RbK3Tl2I6 (C2)

This crystal was derived from K2TlI3 (Immm) by replacing 25% of the K by Rb in an ordered pattern.

We optimised the atoms and lattice with plane-wave r2SCAN, keeping the symmetry. We then ran the hybrid HSE06 and r2SCAN+SOC on the result. For comparison we relaxed it with PBEsol.

Computing times, on virtual CPUs of a shared AMD EPYC server
Method | k-points | One run
r2SCAN | 4×4×4 | 1.9 min on 2 CPUs
PBEsol | 4×4×4 | 2.1 min on 1 CPU
r2SCAN+SOC | 4×4×4 | 3.7 min on 8 CPUs
HSE06 | 2×2×2 | 55 s on 2 CPUs
One run is the wall time to compute the 12-atom cell from scratch, at fixed geometry with those k-points, plus any analysis of its bands, orbitals and charges, which differs between methods.

The formation energy's elemental references include the I2 molecule.

Band gap (eV): r2SCAN gives 3.77, HSE06 gives 4.11, PBEsol gives 3.19, r2SCAN+SOC gives 3.19
Formation energy (eV/atom): r2SCAN gives −1.511, PBEsol gives −1.334
Volume per atom (Å³): r2SCAN gives 45.35, PBEsol gives 43.14
Mean static permittivity: PBEsol gives 9.7
Bulk modulus (GPa): PBEsol gives 14
Harmonic-mean hole mass (m_e): PBEsol gives 0.85
Mean electronic permittivity: r2SCAN gives 3.40, PBEsol gives 3.81

In r2SCAN the gap is nearly direct in this ordered cell; the valence edge is mainly I p and Tl s; the conduction edge is mainly Tl p.

At 0 K, r2SCAN finds no imaginary vibration at the zone centre.

The crystal is monoclinic (C2). Its primitive cell in extended XYZ format, in Å:
12
Lattice="5.0441 7.1248 0 5.0405 -7.1223 0 2.5221 3.5624 -7.5759" pbc="T T T"
Rb 7.564 3.564 -2.516
K 2.522 3.562 -2.509
K 5.044 7.125 -5.024
K 5.042 0.001 -5.072
I 7.611 0.007 -7.521
I 7.518 7.121 -7.521
I 10.138 3.568 -5.104
I 4.99 3.56 -5.104
I 7.539 -0.065 -2.536
I 2.546 0.067 -2.536
Tl 5.044 7.125 -0.016
Tl 7.564 3.564 -7.573

Rb has 6 I at 3.63 to 3.65 Å; K has 6 I at 3.50 to 3.58 Å; Tl has 6 I at 3.50 to 3.58 Å.